Computed properties of Sn3Pb2Si (Cm)

Sn3Pb2Si was derived from Sn3Ge2Si (Cm; itself made from Ge by substitution) by replacing Ge by Pb.

Method
VASP relaxed the cell in r2SCAN, with PBE PAW potentials (Si, Sn_d, Pb_d), a 520 eV cutoff, Gaussian smearing of 0.1 eV. A copy was also relaxed with the machine-learned potential PET-OMat-S and LAK (VASP).

Computing times, on virtual CPUs of a shared Intel Xeon server
Method | k-points | One run
r2SCAN (VASP) | 10×10×7 | not given
r2SCAN (GPAW) | 10×10×7 | 18 min on 8 CPUs
LAK (VASP) | 10×10×7 | not given
PET-OMat-S | n/a | under 1 s on 1 CPU
One run is the wall time to compute the 6-atom cell from scratch, at fixed geometry with those k-points, plus any analysis of its bands, orbitals and charges, which differs between methods.

The density of states is a broadened average over interpolated bands, and can be 20% or more from the value at the Fermi level itself.

Structure
{"space_group": "Cm (No. 8)", "abc_angstrom": [15.271, 4.533, 6.6], "angles": [90, 115.53, 90], "sites": [["Si", "2a", 0.1624, 0, 0.9074], ["Pb", "2a", 0.3238, 0, 0.2987], ["Pb", "2a", 0.8321, 0, 0.5954], ["Sn", "2a", 0.0138, 0, 0.004], ["Sn", "2a", 0.5055, 0, 0.2527], ["Sn", "2a", 0.6624, 0, 0.6918]]}

Properties
Property | Method and value
Formation energy (eV/atom) | r2SCAN gives 0.162, PET-OMat-S gives 0.194, LAK gives 0.159
Volume per atom (Å³) | r2SCAN gives 34.35, PET-OMat-S gives 35.62, LAK gives 36.96
Bulk modulus (GPa) | PET-OMat-S gives 35
Density of states at E_F (states/eV per atom) | r2SCAN gives 0.13, LAK gives 0.14

It has no band gap in r2SCAN, and the states at the Fermi level are mainly Pb p and Sn p.

Stability
At 0 K, PET-OMat-S finds no imaginary vibration in a supercell of 48 atoms. In r2SCAN it is unstable against its elements.